Relaxed structures: AuCu

In AuCu, one Au atom in 16 was replaced by Si, Ge or Mo. All runs used one cell of 32 atoms, in which the atoms and the lattice relaxed.

AuCu (P4/mmm), relaxed in HSE12:
{"group": "P4/mmm", "cell": {"a": 2.82, "c": 3.73}, "sites": [["Au", "1d", 0.5, 0.5, 0.5], ["Cu", "1a", 0, 0, 0]]}

Si substituting for Au in AuCu (P4/mmm), 1 in 16, relaxed in r2SCAN:
{"group": "I4/mmm", "cell": {"a": 8.147, "c": 13.896}, "sites": [["Au", "2a", 0, 0, 0], ["Au", "4c", 0, 0.5, 0], ["Au", "4d", 0, 0.5, 0.25], ["Au", "4e", 0, 0, 0.2429], ["Au", "8f", 0.25, 0.25, 0.25], ["Au", "8h", 0.2487, 0.2487, 0.5], ["Cu", "16n", 0, 0.2354, 0.3775], ["Cu", "16n", 0, 0.253, 0.124], ["Si", "2b", 0, 0, 0.5]]}

Si substituting for Au in AuCu (P4/mmm), 1 in 16, relaxed in PBEsol:
{"group": "I4/mmm", "cell": {"a": 8.032, "c": 13.993}, "sites": [["Au", "2a", 0, 0, 0], ["Au", "4c", 0, 0.5, 0], ["Au", "4d", 0, 0.5, 0.25], ["Au", "4e", 0, 0, 0.2443], ["Au", "8f", 0.25, 0.25, 0.25], ["Au", "8h", 0.2479, 0.2479, 0.5], ["Cu", "16n", 0, 0.238, 0.3769], ["Cu", "16n", 0, 0.2523, 0.1239], ["Si", "2b", 0, 0, 0.5]]}

Si substituting for Au in AuCu (P4/mmm), 1 in 16, relaxed in HSE06 (doubtful: it relaxed to a cell whose proportions differ from the given one's by over 8%):
{"group": "I4/mmm", "cell": {"a": 7.975, "c": 14.79}, "sites": [["Au", "2a", 0, 0, 0], ["Au", "4c", 0, 0.5, 0], ["Au", "4d", 0, 0.5, 0.25], ["Au", "4e", 0, 0, 0.2454], ["Au", "8f", 0.25, 0.25, 0.25], ["Au", "8h", 0.2459, 0.2459, 0.5], ["Cu", "16n", 0, 0.2397, 0.3761], ["Cu", "16n", 0, 0.2526, 0.124], ["Si", "2b", 0, 0, 0.5]]}

Si substituting for Au in AuCu (P4/mmm), 1 in 16, relaxed in HSE12 (doubtful: it relaxed to a cell whose proportions differ from the given one's by over 8%):
{"group": "I4/mmm", "cell": {"a": 7.965, "c": 14.836}, "sites": [["Au", "2a", 0, 0, 0], ["Au", "4c", 0, 0.5, 0], ["Au", "4d", 0, 0.5, 0.25], ["Au", "4e", 0, 0, 0.2454], ["Au", "8f", 0.25, 0.25, 0.25], ["Au", "8h", 0.2458, 0.2458, 0.5], ["Cu", "16n", 0, 0.2398, 0.376], ["Cu", "16n", 0, 0.2526, 0.1241], ["Si", "2b", 0, 0, 0.5]]}

Ge substituting for Au in AuCu (P4/mmm), 1 in 16, relaxed in r2SCAN:
{"group": "I4/mmm", "cell": {"a": 8.175, "c": 13.877}, "sites": [["Au", "2a", 0, 0, 0], ["Au", "4c", 0, 0.5, 0], ["Au", "4d", 0, 0.5, 0.25], ["Au", "4e", 0, 0, 0.246], ["Au", "8f", 0.25, 0.25, 0.25], ["Au", "8h", 0.2497, 0.2497, 0], ["Cu", "16n", 0, 0.2429, 0.3761], ["Cu", "16n", 0, 0.2517, 0.1245], ["Ge", "2b", 0, 0, 0.5]]}

Ge substituting for Au in AuCu (P4/mmm), 1 in 16, relaxed in PBEsol:
{"group": "I4/mmm", "cell": {"a": 8.077, "c": 13.913}, "sites": [["Au", "2a", 0, 0, 0], ["Au", "4c", 0, 0.5, 0], ["Au", "4d", 0, 0.5, 0.25], ["Au", "4e", 0, 0, 0.247], ["Au", "8f", 0.25, 0.25, 0.25], ["Au", "8h", 0.2499, 0.2499, 0.5], ["Cu", "16n", 0, 0.2442, 0.3759], ["Cu", "16n", 0, 0.2512, 0.1245], ["Ge", "2b", 0, 0, 0.5]]}

Ge substituting for Au in AuCu (P4/mmm), 1 in 16, relaxed in HSE06 (doubtful: it relaxed to a cell whose proportions differ from the given one's by over 8%):
{"group": "I4/mmm", "cell": {"a": 8.015, "c": 14.731}, "sites": [["Au", "2a", 0, 0, 0], ["Au", "4c", 0, 0.5, 0], ["Au", "4d", 0, 0.5, 0.25], ["Au", "4e", 0, 0, 0.2477], ["Au", "8f", 0.25, 0.25, 0.25], ["Au", "8h", 0.2488, 0.2488, 0.5], ["Cu", "16n", 0, 0.2451, 0.3754], ["Cu", "16n", 0, 0.2516, 0.1247], ["Ge", "2b", 0, 0, 0.5]]}

Ge substituting for Au in AuCu (P4/mmm), 1 in 16, relaxed in HSE12 (doubtful: it relaxed to a cell whose proportions differ from the given one's by over 8%):
{"group": "I4/mmm", "cell": {"a": 7.998, "c": 14.797}, "sites": [["Au", "2a", 0, 0, 0], ["Au", "4c", 0, 0.5, 0], ["Au", "4d", 0, 0.5, 0.25], ["Au", "4e", 0, 0, 0.2476], ["Au", "8f", 0.25, 0.25, 0.25], ["Au", "8h", 0.2487, 0.2487, 0.5], ["Cu", "16n", 0, 0.245, 0.3754], ["Cu", "16n", 0, 0.2516, 0.1247], ["Ge", "2b", 0, 0, 0.5]]}

Mo substituting for Au in AuCu (P4/mmm), 1 in 16, relaxed in r2SCAN:
{"group": "I4/mmm", "cell": {"a": 8.026, "c": 14.384}, "sites": [["Au", "2a", 0, 0, 0], ["Au", "4c", 0, 0.5, 0], ["Au", "4d", 0, 0.5, 0.25], ["Au", "4e", 0, 0, 0.2489], ["Au", "8f", 0.25, 0.25, 0.25], ["Au", "8h", 0.2462, 0.2462, 0.5], ["Cu", "16n", 0, 0.245, 0.375], ["Cu", "16n", 0, 0.2483, 0.1237], ["Mo", "2b", 0, 0, 0.5]]}

Mo substituting for Au in AuCu (P4/mmm), 1 in 16, relaxed in PBEsol:
{"group": "I4/mmm", "cell": {"a": 7.951, "c": 14.342}, "sites": [["Au", "2a", 0, 0, 0], ["Au", "4c", 0, 0.5, 0], ["Au", "4d", 0, 0.5, 0.25], ["Au", "4e", 0, 0, 0.249], ["Au", "8f", 0.25, 0.25, 0.25], ["Au", "8h", 0.2466, 0.2466, 0.5], ["Cu", "16n", 0, 0.2456, 0.3751], ["Cu", "16n", 0, 0.2486, 0.1238], ["Mo", "2b", 0, 0, 0.5]]}

Mo substituting for Au in AuCu (P4/mmm), 1 in 16, relaxed in r2SCAN+rVV10:
{"group": "I4/mmm", "cell": {"a": 7.994, "c": 14.281}, "sites": [["Au", "2a", 0, 0, 0], ["Au", "4c", 0, 0.5, 0], ["Au", "4d", 0, 0.5, 0.25], ["Au", "4e", 0, 0, 0.2492], ["Au", "8f", 0.25, 0.25, 0.25], ["Au", "8h", 0.2465, 0.2465, 0.5], ["Cu", "16n", 0, 0.2457, 0.375], ["Cu", "16n", 0, 0.2484, 0.1238], ["Mo", "2b", 0, 0, 0.5]]}

Mo substituting for Au in AuCu (P4/mmm), 1 in 16, relaxed in HSE06:
{"group": "I4/mmm", "cell": {"a": 7.974, "c": 14.842}, "sites": [["Au", "2a", 0, 0, 0], ["Au", "4c", 0, 0.5, 0], ["Au", "4d", 0, 0.5, 0.25], ["Au", "4e", 0, 0, 0.2483], ["Au", "8f", 0.25, 0.25, 0.25], ["Au", "8h", 0.2455, 0.2455, 0.5], ["Cu", "16n", 0, 0.2443, 0.3748], ["Cu", "16n", 0, 0.2484, 0.1234], ["Mo", "2b", 0, 0, 0.5]]}

Mo substituting for Au in AuCu (P4/mmm), 1 in 16, relaxed in HSE12:
{"group": "I4/mmm", "cell": {"a": 7.967, "c": 14.877}, "sites": [["Au", "2a", 0, 0, 0], ["Au", "4c", 0, 0.5, 0], ["Au", "4d", 0, 0.5, 0.25], ["Au", "4e", 0, 0, 0.2484], ["Au", "8f", 0.25, 0.25, 0.25], ["Au", "8h", 0.2455, 0.2455, 0.5], ["Cu", "16n", 0, 0.2443, 0.3748], ["Cu", "16n", 0, 0.2483, 0.1233], ["Mo", "2b", 0, 0, 0.5]]}
